Relaxed structures: RuCuAl3

In RuCuAl3, every Ru atom was replaced by Co, Rh or Pt. Each began in the structure of RuCuAl3, and the atoms and the lattice relaxed within its symmetry.

CoCuAl3 (I4mm), unstable to distortion according to a learned potential, relaxed in r2SCAN (VASP) (doubtful: a missing or small moment may come from starting with too little spin, or none):
{"group": "I4mm", "cell": {"a": 2.859, "c": 15.683}, "sites": [["Al", "2a", 0, 0, 0.4164], ["Al", "2a", 0, 0, 0.593], ["Al", "2a", 0, 0, 0.7926], ["Co", "2a", 0, 0, 0.0041], ["Cu", "2a", 0, 0, 0.1938]]}

CoCuAl3 (I4mm), unstable to distortion according to a learned potential, relaxed in PBEsol (VASP):
{"group": "I4mm", "cell": {"a": 2.854, "c": 15.828}, "sites": [["Al", "2a", 0, 0, 0.4174], ["Al", "2a", 0, 0, 0.5928], ["Al", "2a", 0, 0, 0.7919], ["Co", "2a", 0, 0, 0.0051], ["Cu", "2a", 0, 0, 0.1927]]}

RhCuAl3 (I4mm), unstable to distortion according to a learned potential, relaxed in r2SCAN (VASP):
{"group": "I4mm", "cell": {"a": 3.146, "c": 13.841}, "sites": [["Al", "2a", 0, 0, 0.4061], ["Al", "2a", 0, 0, 0.5993], ["Al", "2a", 0, 0, 0.7945], ["Cu", "2a", 0, 0, 0.2039], ["Rh", "2a", 0, 0, 0.9962]]}

RhCuAl3 (I4mm), unstable to distortion according to a learned potential, relaxed in PBEsol (VASP):
{"group": "I4mm", "cell": {"a": 3.156, "c": 13.759}, "sites": [["Al", "2a", 0, 0, 0.4063], ["Al", "2a", 0, 0, 0.5993], ["Al", "2a", 0, 0, 0.7944], ["Cu", "2a", 0, 0, 0.2037], ["Rh", "2a", 0, 0, 0.9963]]}

PtCuAl3 (I4mm), unstable to distortion according to a learned potential, relaxed in r2SCAN (VASP):
{"group": "I4mm", "cell": {"a": 3.261, "c": 13.434}, "sites": [["Al", "2a", 0, 0, 0.4026], ["Al", "2a", 0, 0, 0.6009], ["Al", "2a", 0, 0, 0.7936], ["Cu", "2a", 0, 0, 0.2073], ["Pt", "2a", 0, 0, 0.9956]]}

PtCuAl3 (I4mm), unstable to distortion according to a learned potential, relaxed in PBEsol (VASP):
{"group": "I4mm", "cell": {"a": 3.269, "c": 13.374}, "sites": [["Al", "2a", 0, 0, 0.4027], ["Al", "2a", 0, 0, 0.6009], ["Al", "2a", 0, 0, 0.7935], ["Cu", "2a", 0, 0, 0.2071], ["Pt", "2a", 0, 0, 0.9958]]}

CoCuAl3 (I4mm), held on the lattice of RuCuAl3, spin-polarized, relaxed in r2SCAN (VASP):
{"group": "I4mm", "cell": {"a": 3.123, "c": 13.868}, "sites": [["Al", "2a", 0, 0, 0.4098], ["Al", "2a", 0, 0, 0.5968], ["Al", "2a", 0, 0, 0.7955], ["Co", "2a", 0, 0, 0.996], ["Cu", "2a", 0, 0, 0.2019]]}

CoCuAl3 (I4mm), held on the lattice of RuCuAl3, spin-polarized, relaxed in PBEsol (VASP):
{"group": "I4mm", "cell": {"a": 3.128, "c": 13.814}, "sites": [["Al", "2a", 0, 0, 0.4118], ["Al", "2a", 0, 0, 0.5958], ["Al", "2a", 0, 0, 0.7966], ["Co", "2a", 0, 0, 0.9948], ["Cu", "2a", 0, 0, 0.201]]}
